Computed properties of Ca8ZnCdO10 (R-3m)

This crystal was built from Mg4ZnO5 (R-3m; itself made from MgO by substitution) by replacing 50% of the Zn by Cd in an ordered pattern, then replacing Mg by Ca.

How was it computed?
We optimised the atoms and lattice with plane-wave PBE in VASP, keeping the symmetry. For comparison we relaxed it with the machine-learned potential MACE-MPA-0.

Computing times, on virtual CPUs of a shared server
Method | k-points | One run
PBE (VASP) | 3×3×3 | 2.6 min on 2 CPUs
MACE-MPA-0 | n/a | under 1 s on 1 CPU
One run is the wall time to compute the 20-atom cell from scratch, at fixed geometry with those k-points, plus any analysis of its bands, orbitals and charges, which differs between methods.

Where are the atoms?
data_Ca8ZnCdO10
_symmetry_space_group_name_H-M 'R-3m'
_symmetry_Int_Tables_number 166
_cell_length_a 3.399
_cell_length_b 3.399
_cell_length_c 81.911
_cell_angle_alpha 90
_cell_angle_beta 90
_cell_angle_gamma 120
loop_
_atom_site_label
_atom_site_fract_x
_atom_site_fract_y
_atom_site_fract_z
O1 0 0 0.3475
O2 0 0 0.1496
O3 0 0 0.4495
O4 0 0 0.0478
O5 0 0 0.2514
Ca1 0 0 0.3027
Ca2 0 0 0.2
Ca3 0 0 0.3982
Ca4 0 0 0.0991
Cd1 0 0 0.5
Zn1 0 0 0

Ca has 6 O at 2.37 to 2.41 Å; Zn has 6 O at 2.28 Å; Cd has 6 O at 2.41 Å.

What does the calculation predict?
Property | PBE | MACE-MPA-0
Band gap (eV) | 2.57 | n/a
Formation energy (eV/atom) | −2.589 | −2.728
Volume per atom (Å³) | 13.66 | 13.62
Bulk modulus (GPa) | n/a | 111
Harmonic-mean electron mass (m_e) | 0.847 | n/a
Harmonic-mean hole mass (m_e) | 1.16 | n/a

In PBE the gap is direct; the valence edge is mainly O p.

What is known of its stability?
At 0 K, MACE-MPA-0 finds no imaginary vibration in a supercell of 80 atoms.